Relaxed structures: Ca2Al2O5

In Ca2Al2O5, one Al atom in 8 (4-fold site) was replaced by Co or Se. All runs used one cell of 36 atoms, in which the atoms and the lattice relaxed.

Co substituting for Al (4-fold site) in Ca2Al2O5 (Ima2), 1 in 8, spin-polarized, relaxed in HSE06:
36
Lattice="0 -5.3915 -5.2364 0 5.389 -5.2339 7.2405 -2.6945 2.6169" pbc="T T T"
O 3.62 -2.005 -8.397
O 2.053 0.289 -7.961
Al 3.62 -0.414 -7.618
O 0.135 -1.34 -6.591
O 7.105 -1.34 -6.591
O 3.62 -0.7 -5.843
O 1.967 2.412 -5.354
O 2.049 -2.984 -5.346
O 5.191 -2.984 -5.346
Al 0.04 -2.702 -5.289
Al 7.201 -2.702 -5.289
Ca 1.532 0.123 -5.277
Ca 5.708 0.123 -5.277
Ca 1.574 -5.279 -5.222
Ca 5.667 -5.279 -5.222
Al 3.62 -2.281 -5.018
O 0.16 -1.363 -3.981
O 7.08 -1.363 -3.981
O 0.112 4.033 -3.972
O 3.62 -1.972 -3.25
O 2.046 0.303 -2.792
O 5.194 0.303 -2.792
O 5.187 -5.1 -2.727
Al 0.066 0.005 -2.674
Al 7.175 0.005 -2.674
Ca 1.544 2.578 -2.652
Ca 5.697 2.578 -2.652
Ca 1.552 -2.837 -2.644
Ca 5.688 -2.837 -2.644
Al 3.62 -0.387 -2.433
O 0.162 -1.336 -1.363
O 7.079 -1.336 -1.363
O 3.62 -0.655 -0.672
O 5.273 -2.977 -0.12
Co 3.62 -2.378 0.177
O 7.128 -1.356 1.262

Co substituting for Al (4-fold site) in Ca2Al2O5 (Ima2), 1 in 8, spin-polarized, relaxed in PBEsol:
36
Lattice="0 -5.3838 -5.2306 0 5.3772 -5.2238 7.2234 -2.6886 2.6119" pbc="T T T"
O 3.612 -2.017 -8.375
O 2.036 0.293 -7.953
Al 3.612 -0.41 -7.61
O 0.145 -1.338 -6.579
O 7.078 -1.338 -6.579
O 3.612 -0.696 -5.828
O 2.035 -2.996 -5.34
O 5.188 -2.996 -5.34
Al 0.043 -2.701 -5.283
Al 7.18 -2.701 -5.283
Ca 1.531 0.125 -5.272
Ca 5.692 0.125 -5.272
O 1.949 2.41 -5.341
Ca 1.573 -5.283 -5.207
Ca 5.65 -5.283 -5.207
Al 3.612 -2.291 -5.013
O 0.166 -1.361 -3.973
O 7.058 -1.361 -3.973
O 0.113 4.021 -3.963
O 3.612 -1.983 -3.238
O 2.035 0.313 -2.803
O 5.188 0.313 -2.803
O 5.187 -5.084 -2.729
Al 0.078 0.006 -2.67
Al 7.146 0.006 -2.67
Ca 1.541 2.579 -2.654
Ca 5.682 2.579 -2.654
Ca 1.548 -2.832 -2.64
Ca 5.676 -2.832 -2.64
Al 3.612 -0.383 -2.434
O 0.171 -1.333 -1.361
O 7.053 -1.333 -1.361
O 3.612 -0.64 -0.662
O 5.275 -2.967 -0.117
Co 3.612 -2.386 0.171
O 7.11 -1.356 1.26

Co substituting for Al (4-fold site) in Ca2Al2O5 (Ima2), 1 in 8, spin-polarized, relaxed in r2SCAN:
36
Lattice="0 -5.3834 -5.2334 0 5.3799 -5.2298 7.2525 -2.6899 2.6149" pbc="T T T"
O 3.626 -2.008 -8.384
O 2.054 0.284 -7.953
Al 3.626 -0.412 -7.613
O 0.135 -1.338 -6.586
O 7.117 -1.338 -6.586
O 3.626 -0.7 -5.837
O 2.05 -2.98 -5.339
O 5.203 -2.98 -5.339
Al 0.049 -2.7 -5.286
Al 7.204 -2.7 -5.286
Ca 1.537 0.121 -5.279
Ca 5.716 0.121 -5.279
O 1.958 2.418 -5.343
Ca 1.58 -5.284 -5.214
Ca 5.672 -5.284 -5.214
Al 3.626 -2.284 -5.014
O 0.161 -1.36 -3.978
O 7.092 -1.36 -3.978
O 0.105 4.025 -3.969
O 3.626 -1.972 -3.247
O 2.048 0.302 -2.796
O 5.205 0.302 -2.796
O 5.199 -5.096 -2.723
Al 0.076 0.006 -2.673
Al 7.176 0.006 -2.673
Ca 1.547 2.583 -2.658
Ca 5.705 2.583 -2.658
Ca 1.556 -2.829 -2.641
Ca 5.696 -2.829 -2.641
Al 3.626 -0.383 -2.436
O 0.163 -1.333 -1.363
O 7.09 -1.333 -1.363
O 3.626 -0.648 -0.674
O 5.295 -2.962 -0.114
Co 3.626 -2.387 0.172
O 7.147 -1.354 1.261

Co substituting for Al (4-fold site) in Ca2Al2O5 (Ima2), 1 in 8, spin-polarized, relaxed in r2SCAN+rVV10:
36
Lattice="0 -5.3666 -5.2165 0 5.3628 -5.2127 7.2422 -2.6814 2.6063" pbc="T T T"
O 3.621 -2.007 -8.354
O 2.048 0.283 -7.929
Al 3.621 -0.408 -7.589
O 0.136 -1.333 -6.565
O 7.106 -1.333 -6.565
O 3.621 -0.692 -5.814
O 2.045 -2.971 -5.326
O 5.197 -2.971 -5.326
Al 0.046 -2.691 -5.27
Al 7.196 -2.691 -5.27
Ca 1.535 0.119 -5.261
Ca 5.707 0.119 -5.261
O 1.952 2.411 -5.327
Ca 1.578 -5.27 -5.198
Ca 5.664 -5.27 -5.198
Al 3.621 -2.28 -4.999
O 0.162 -1.356 -3.965
O 7.081 -1.356 -3.965
O 0.107 4.012 -3.956
O 3.621 -1.971 -3.232
O 2.043 0.302 -2.788
O 5.199 0.302 -2.788
O 5.194 -5.08 -2.716
Al 0.075 0.006 -2.664
Al 7.167 0.006 -2.664
Ca 1.554 -2.817 -2.633
Ca 5.688 -2.817 -2.633
Ca 1.545 2.577 -2.648
Ca 5.697 2.577 -2.648
Al 3.621 -0.379 -2.427
O 0.164 -1.329 -1.358
O 7.078 -1.329 -1.358
O 3.621 -0.643 -0.666
O 5.29 -2.952 -0.115
Co 3.621 -2.384 0.17
O 7.135 -1.351 1.257

Se substituting for Al (4-fold site) in Ca2Al2O5 (Ima2), 1 in 8, spin-polarized, relaxed in HSE06:
36
Lattice="0 -5.3414 -5.2534 0 5.2927 -5.203 7.4335 -2.6463 2.6015" pbc="T T T"
O 3.717 -2.086 -8.091
O 2.143 0.247 -7.924
Al 3.717 -0.439 -7.533
O 0.114 -1.339 -6.596
O 7.319 -1.339 -6.596
O 3.717 -0.586 -5.714
O 2.12 -2.946 -5.32
O 5.313 -2.946 -5.32
Al 0.168 -2.685 -5.307
Al 7.266 -2.685 -5.307
Ca 1.526 0.121 -5.334
Ca 5.907 0.121 -5.334
O 1.858 2.544 -5.32
Ca 1.585 -5.309 -5.202
Ca 5.848 -5.309 -5.202
Al 3.717 -2.245 -5.041
O 0.197 -1.345 -4
O 7.237 -1.345 -4
O 0.023 3.995 -3.944
O 3.717 -1.994 -3.265
O 5.291 -5.046 -2.721
Ca 1.585 -2.814 -2.684
Ca 5.849 -2.814 -2.684
Al 0.126 0.026 -2.671
Al 7.308 0.026 -2.671
O 2.12 0.251 -2.703
O 5.314 0.251 -2.703
Ca 1.619 2.592 -2.698
Ca 5.814 2.592 -2.698
Al 3.717 -0.421 -2.488
O 0.087 -1.311 -1.386
O 7.346 -1.311 -1.386
O 3.717 -0.921 -0.664
Se 3.717 -2.671 -0.232
O 5.576 -2.749 -0.117
O 7.411 -1.298 1.259

Se substituting for Al (4-fold site) in Ca2Al2O5 (Ima2), 1 in 8, spin-polarized, relaxed in PBEsol:
36
Lattice="0 -5.3362 -5.2407 0 5.2945 -5.1975 7.4122 -2.6472 2.5988" pbc="T T T"
O 3.706 -2.102 -8.015
O 2.114 0.246 -7.921
Al 3.706 -0.423 -7.516
O 0.116 -1.333 -6.584
O 7.297 -1.333 -6.584
O 3.706 -0.55 -5.688
O 2.103 -2.946 -5.319
O 5.309 -2.946 -5.319
Al 0.134 -2.679 -5.296
Al 7.279 -2.679 -5.296
Ca 1.516 0.114 -5.309
Ca 5.897 0.114 -5.309
O 1.832 2.5 -5.303
Ca 1.581 -5.286 -5.202
Ca 5.831 -5.286 -5.202
Al 3.706 -2.241 -5.051
O 0.194 -1.345 -3.99
O 7.218 -1.345 -3.99
O 0.038 3.993 -3.944
O 3.706 -1.998 -3.258
O 5.298 -5.049 -2.723
Ca 1.587 -2.807 -2.679
Ca 5.826 -2.807 -2.679
Al 0.123 0.024 -2.669
Al 7.289 0.024 -2.669
O 2.102 0.271 -2.727
O 5.31 0.271 -2.727
Ca 1.605 2.591 -2.689
Ca 5.807 2.591 -2.689
Al 3.706 -0.405 -2.493
O 0.121 -1.313 -1.381
O 7.291 -1.313 -1.381
O 3.706 -0.87 -0.662
Se 3.706 -2.667 -0.208
O 5.58 -2.794 -0.105
O 7.374 -1.302 1.254

Se substituting for Al (4-fold site) in Ca2Al2O5 (Ima2), 1 in 8, spin-polarized, relaxed in r2SCAN:
36
Lattice="0 -5.3317 -5.2467 0 5.2871 -5.2005 7.4477 -2.6435 2.6003" pbc="T T T"
O 3.724 -2.101 -8.037
O 2.146 0.239 -7.926
Al 3.724 -0.436 -7.523
O 0.112 -1.334 -6.59
O 7.336 -1.334 -6.59
O 3.724 -0.571 -5.703
O 2.12 -2.932 -5.314
O 5.328 -2.932 -5.314
Al 0.171 -2.679 -5.302
Al 7.276 -2.679 -5.302
Ca 1.529 0.119 -5.325
Ca 5.918 0.119 -5.325
O 1.851 2.538 -5.304
Ca 1.593 -5.302 -5.196
Ca 5.855 -5.302 -5.196
Al 3.724 -2.239 -5.042
O 0.191 -1.342 -3.996
O 7.256 -1.342 -3.996
O 0.017 3.989 -3.944
O 3.724 -1.99 -3.264
O 5.301 -5.048 -2.725
Ca 1.593 -2.805 -2.679
Ca 5.855 -2.805 -2.679
Al 0.132 0.026 -2.67
Al 7.316 0.026 -2.67
O 2.119 0.252 -2.717
O 5.328 0.252 -2.717
Ca 1.616 2.596 -2.702
Ca 5.832 2.596 -2.702
Al 3.724 -0.411 -2.492
O 0.099 -1.31 -1.385
O 7.349 -1.31 -1.385
O 3.724 -0.896 -0.668
Se 3.724 -2.673 -0.229
O 5.597 -2.749 -0.104
O 7.431 -1.298 1.256

Se substituting for Al (4-fold site) in Ca2Al2O5 (Ima2), 1 in 8, spin-polarized, relaxed in r2SCAN+rVV10:
36
Lattice="0 -5.3136 -5.228 0 5.2701 -5.183 7.4346 -2.6351 2.5915" pbc="T T T"
O 3.717 -2.097 -8.01
O 2.136 0.236 -7.901
Al 3.717 -0.432 -7.501
O 0.112 -1.328 -6.567
O 7.323 -1.328 -6.567
O 3.717 -0.562 -5.681
O 2.114 -2.922 -5.3
O 5.321 -2.922 -5.3
Al 0.162 -2.669 -5.283
Al 7.273 -2.669 -5.283
Ca 1.528 0.117 -5.302
Ca 5.906 0.117 -5.302
O 1.848 2.531 -5.282
Ca 1.593 -5.285 -5.181
Ca 5.841 -5.285 -5.181
Al 3.717 -2.234 -5.029
O 0.188 -1.336 -3.98
O 7.246 -1.336 -3.98
O 0.019 3.976 -3.931
O 3.717 -1.988 -3.251
O 5.298 -5.034 -2.718
Ca 1.59 -2.791 -2.669
Ca 5.844 -2.791 -2.669
Al 0.13 0.026 -2.66
Al 7.305 0.026 -2.66
O 2.114 0.252 -2.71
O 5.321 0.252 -2.71
Ca 1.61 2.59 -2.69
Ca 5.824 2.59 -2.69
Al 3.717 -0.407 -2.484
O 0.102 -1.306 -1.379
O 7.333 -1.306 -1.379
O 3.717 -0.893 -0.661
Se 3.717 -2.675 -0.227
O 5.586 -2.739 -0.099
O 7.416 -1.294 1.252
